Relaxed structures: RuNiAgAl2

Biaxial strain was applied to RuNiAgAl2 in the (001) plane. Positive strain is tensile. The atoms and the rest of the lattice relaxed, so that the only stress is the imposed one.

RuNiAgAl2 (I4mm), relaxed in r2SCAN (our DFT code):
{"group": "I4mm", "cell": {"a": 2.985, "c": 15.25}, "sites": [["Ag", "2a", 0, 0, 0.8019], ["Al", "2a", 0, 0, 0.1868], ["Al", "2a", 0, 0, 0], ["Ni", "2a", 0, 0, 0.4139], ["Ru", "2a", 0, 0, 0.5974]]}

RuNiAgAl2 (I4mm), relaxed in optB86b-vdW (VASP):
{"group": "I4mm", "cell": {"a": 2.994, "c": 15.269}, "sites": [["Ag", "2a", 0, 0, 0.8019], ["Al", "2a", 0, 0, 0.1878], ["Al", "2a", 0, 0, 0.9992], ["Ni", "2a", 0, 0, 0.4136], ["Ru", "2a", 0, 0, 0.5975]]}

RuNiAgAl2 (I4mm), relaxed in r2SCAN+rVV10 (our DFT code):
{"group": "I4mm", "cell": {"a": 2.979, "c": 15.188}, "sites": [["Ag", "2a", 0, 0, 0.8019], ["Al", "2a", 0, 0, 0.1874], ["Al", "2a", 0, 0, 0.9997], ["Ni", "2a", 0, 0, 0.4135], ["Ru", "2a", 0, 0, 0.5975]]}

RuNiAgAl2 (I4mm), +0.75% biaxial strain in the (001) plane, relaxed in r2SCAN (our DFT code):
{"group": "I4mm", "cell": {"a": 3.007, "c": 15.126}, "sites": [["Ag", "2a", 0, 0, 0.8019], ["Al", "2a", 0, 0, 0.1869], ["Al", "2a", 0, 0, 0.9998], ["Ni", "2a", 0, 0, 0.4137], ["Ru", "2a", 0, 0, 0.5976]]}

RuNiAgAl2 (I4mm), +0.75% biaxial strain in the (001) plane, relaxed in PBEsol (our DFT code):
{"group": "I4mm", "cell": {"a": 2.999, "c": 15.028}, "sites": [["Ag", "2a", 0, 0, 0.802], ["Al", "2a", 0, 0, 0.1885], ["Al", "2a", 0, 0, 0.9989], ["Ni", "2a", 0, 0, 0.413], ["Ru", "2a", 0, 0, 0.5976]]}

RuNiAgAl2 (I4mm), +0.75% biaxial strain in the (001) plane, relaxed in optB86b-vdW (VASP):
{"group": "I4mm", "cell": {"a": 3.017, "c": 15.139}, "sites": [["Ag", "2a", 0, 0, 0.8019], ["Al", "2a", 0, 0, 0.1879], ["Al", "2a", 0, 0, 0.9991], ["Ni", "2a", 0, 0, 0.4134], ["Ru", "2a", 0, 0, 0.5977]]}

RuNiAgAl2 (I4mm), +0.75% biaxial strain in the (001) plane, relaxed in r2SCAN+rVV10 (our DFT code):
{"group": "I4mm", "cell": {"a": 3.001, "c": 15.063}, "sites": [["Ag", "2a", 0, 0, 0.802], ["Al", "2a", 0, 0, 0.1875], ["Al", "2a", 0, 0, 0.9996], ["Ni", "2a", 0, 0, 0.4133], ["Ru", "2a", 0, 0, 0.5976]]}

RuNiAgAl2 (I4mm), +1.5% biaxial strain in the (001) plane, relaxed in r2SCAN (our DFT code):
{"group": "I4mm", "cell": {"a": 3.03, "c": 15.008}, "sites": [["Ag", "2a", 0, 0, 0.802], ["Al", "2a", 0, 0, 0.1872], ["Al", "2a", 0, 0, 0.9996], ["Ni", "2a", 0, 0, 0.4135], ["Ru", "2a", 0, 0, 0.5977]]}

RuNiAgAl2 (I4mm), +1.5% biaxial strain in the (001) plane, relaxed in PBEsol (our DFT code):
{"group": "I4mm", "cell": {"a": 3.021, "c": 14.905}, "sites": [["Ag", "2a", 0, 0, 0.802], ["Al", "2a", 0, 0, 0.1887], ["Al", "2a", 0, 0, 0.9988], ["Ni", "2a", 0, 0, 0.4127], ["Ru", "2a", 0, 0, 0.5978]]}

RuNiAgAl2 (I4mm), +1.5% biaxial strain in the (001) plane, relaxed in optB86b-vdW (VASP):
{"group": "I4mm", "cell": {"a": 3.039, "c": 15.015}, "sites": [["Ag", "2a", 0, 0, 0.8019], ["Al", "2a", 0, 0, 0.1881], ["Al", "2a", 0, 0, 0.9989], ["Ni", "2a", 0, 0, 0.4132], ["Ru", "2a", 0, 0, 0.5978]]}

RuNiAgAl2 (I4mm), +1.5% biaxial strain in the (001) plane, relaxed in r2SCAN+rVV10 (our DFT code):
{"group": "I4mm", "cell": {"a": 3.023, "c": 14.945}, "sites": [["Ag", "2a", 0, 0, 0.8021], ["Al", "2a", 0, 0, 0.1878], ["Al", "2a", 0, 0, 0.9994], ["Ni", "2a", 0, 0, 0.413], ["Ru", "2a", 0, 0, 0.5978]]}

RuNiAgAl2 (I4mm), +2.25% biaxial strain in the (001) plane, relaxed in r2SCAN (our DFT code):
{"group": "I4mm", "cell": {"a": 3.052, "c": 14.893}, "sites": [["Ag", "2a", 0, 0, 0.8021], ["Al", "2a", 0, 0, 0.1875], ["Al", "2a", 0, 0, 0.9994], ["Ni", "2a", 0, 0, 0.4132], ["Ru", "2a", 0, 0, 0.5979]]}

RuNiAgAl2 (I4mm), +2.25% biaxial strain in the (001) plane, relaxed in PBEsol (our DFT code):
{"group": "I4mm", "cell": {"a": 3.043, "c": 14.786}, "sites": [["Ag", "2a", 0, 0, 0.8021], ["Al", "2a", 0, 0, 0.1889], ["Al", "2a", 0, 0, 0.9986], ["Ni", "2a", 0, 0, 0.4124], ["Ru", "2a", 0, 0, 0.5979]]}

RuNiAgAl2 (I4mm), +2.25% biaxial strain in the (001) plane, relaxed in optB86b-vdW (VASP):
{"group": "I4mm", "cell": {"a": 3.062, "c": 14.896}, "sites": [["Ag", "2a", 0, 0, 0.802], ["Al", "2a", 0, 0, 0.1884], ["Al", "2a", 0, 0, 0.9987], ["Ni", "2a", 0, 0, 0.4129], ["Ru", "2a", 0, 0, 0.598]]}

RuNiAgAl2 (I4mm), +2.25% biaxial strain in the (001) plane, relaxed in r2SCAN+rVV10 (our DFT code):
{"group": "I4mm", "cell": {"a": 3.046, "c": 14.831}, "sites": [["Ag", "2a", 0, 0, 0.8022], ["Al", "2a", 0, 0, 0.1881], ["Al", "2a", 0, 0, 0.9992], ["Ni", "2a", 0, 0, 0.4127], ["Ru", "2a", 0, 0, 0.5979]]}

RuNiAgAl2 (I4mm), +2.25% biaxial strain in the (001) plane, other dimensions held, relaxed in r2SCAN (our DFT code):
{"group": "I4mm", "cell": {"a": 3.052, "c": 15.25}, "sites": [["Ag", "2a", 0, 0, 0.8021], ["Al", "2a", 0, 0, 0.0003], ["Al", "2a", 0, 0, 0.1855], ["Ni", "2a", 0, 0, 0.4145], ["Ru", "2a", 0, 0, 0.5976]]}

RuNiAgAl2 (I4mm), +2.25% biaxial strain in the (001) plane, other dimensions held, relaxed in PBEsol (our DFT code):
{"group": "I4mm", "cell": {"a": 3.043, "c": 15.157}, "sites": [["Ag", "2a", 0, 0, 0.8022], ["Al", "2a", 0, 0, 0.1871], ["Al", "2a", 0, 0, 0.9994], ["Ni", "2a", 0, 0, 0.4137], ["Ru", "2a", 0, 0, 0.5976]]}

RuNiAgAl2 (I4mm), +2.25% biaxial strain in the (001) plane, other dimensions held, relaxed in optB86b-vdW (VASP):
{"group": "I4mm", "cell": {"a": 3.062, "c": 15.269}, "sites": [["Ag", "2a", 0, 0, 0.802], ["Al", "2a", 0, 0, 0.1865], ["Al", "2a", 0, 0, 0.9996], ["Ni", "2a", 0, 0, 0.4143], ["Ru", "2a", 0, 0, 0.5976]]}

RuNiAgAl2 (I4mm), +2.25% biaxial strain in the (001) plane, other dimensions held, relaxed in r2SCAN+rVV10 (our DFT code):
{"group": "I4mm", "cell": {"a": 3.046, "c": 15.187}, "sites": [["Ag", "2a", 0, 0, 0.8022], ["Al", "2a", 0, 0, 0], ["Al", "2a", 0, 0, 0.1862], ["Ni", "2a", 0, 0, 0.414], ["Ru", "2a", 0, 0, 0.5976]]}
